Computed properties of Pb2Zn6Se4Te3S (Fmm2)

Pb2Zn6Se4Te3S was modelled from PbCd3Se2Te2 (Pmm2; itself made from Cd2SeTe by substitution) by replacing 25% of the Te by S in an ordered pattern, then replacing Cd by Zn.

HSE06: hybrid DFT (VASP), gave the structure
r2SCAN: meta-GGA DFT (VASP), relaxed for itself
PET-OMat-S: machine-learned potential, relaxed for itself

Computing times, on virtual CPUs of a shared AMD EPYC server
Method | k-points | One run
HSE06 (VASP) | 2×2×2 | 8.5 min on 12 CPUs
r2SCAN (VASP) | 4×4×4 | 3.4 min on 12 CPUs
PET-OMat-S | n/a | under 1 s on 1 CPU
One run is the wall time to compute the 16-atom cell from scratch, at fixed geometry with those k-points, plus any analysis of its bands, orbitals and charges, which differs between methods. Semilocal runs correct the energies, forces and stresses of HSE06 (VASP) for a coarse k-mesh, and a single run's time leaves them out.

A machine-learned potential finds that this structure, once disturbed, distorts and gains at least 18 meV per atom. Spin-orbit coupling is left out of the properties listed below, though the crystal holds Pb and Te. The formation energy's elemental references include the S8 molecule. The HSE06 k-mesh is coarse, which can put its gap about 0.1 eV off.

Method | Band gap (eV) | Formation energy (eV/atom) | Volume per atom (Å³)
HSE06 | 1.71 | −0.614 | 28.21
r2SCAN | 1.33 | −0.608 | 27.84
PET-OMat-S | n/a | −0.508 | 28.85

At 0 K, PET-OMat-S finds it unstable against strain.

{"space_group": "Fmm2 (No. 42)", "abc_angstrom": [8.386, 8.478, 25.398], "angles": [90, 90, 90], "sites": [["Se", "8b", 0.25, 0.25, 0.0035], ["Se", "8b", 0.25, 0.25, 0.234], ["Zn", "8c", 0, 0.2666, 0.4503], ["Zn", "8d", 0.2505, 0, 0.0564], ["Zn", "8c", 0, 0.2494, 0.1804], ["S", "4a", 0, 0, 0.9045], ["Te", "4a", 0, 0, 0.3852], ["Te", "4a", 0, 0, 0.619], ["Te", "4a", 0, 0, 0.1189], ["Pb", "8d", 0.2894, 0, 0.3116]]}